Relaxed structures: LaN

In LaN, every La atom was replaced by Sc, Y or Ce. Each began in the structure of LaN, and the atoms and the lattice relaxed within its symmetry.

LaN (Fm-3m), unstable to distortion according to a learned potential, relaxed in PBE (GPAW):
{"group": "Fm-3m", "cell": {"a": 5.311}, "sites": [["La", "4a", 0, 0, 0], ["N", "4b", 0, 0, 0.5]]}

ScN (Fm-3m), relaxed in PBE (GPAW):
{"group": "Fm-3m", "cell": {"a": 4.506}, "sites": [["N", "4b", 0, 0, 0.5], ["Sc", "4a", 0, 0, 0]]}

YN (Fm-3m), relaxed in PBE (GPAW):
{"group": "Fm-3m", "cell": {"a": 4.896}, "sites": [["N", "4b", 0, 0, 0.5], ["Y", "4a", 0, 0, 0]]}

CeN (Fm-3m), relaxed in PBE (GPAW):
{"group": "Fm-3m", "cell": {"a": 5.051}, "sites": [["Ce", "4a", 0, 0, 0], ["N", "4b", 0, 0, 0.5]]}

YN (Fm-3m), held on the lattice of LaN, relaxed in PBE (GPAW):
{"group": "Fm-3m", "cell": {"a": 5.311}, "sites": [["N", "4b", 0, 0, 0.5], ["Y", "4a", 0, 0, 0]]}

YN (Fm-3m), held on the lattice of LaN, relaxed in r2SCAN (VASP):
{"group": "Fm-3m", "cell": {"a": 5.301}, "sites": [["N", "4b", 0, 0, 0.5], ["Y", "4a", 0, 0, 0]]}
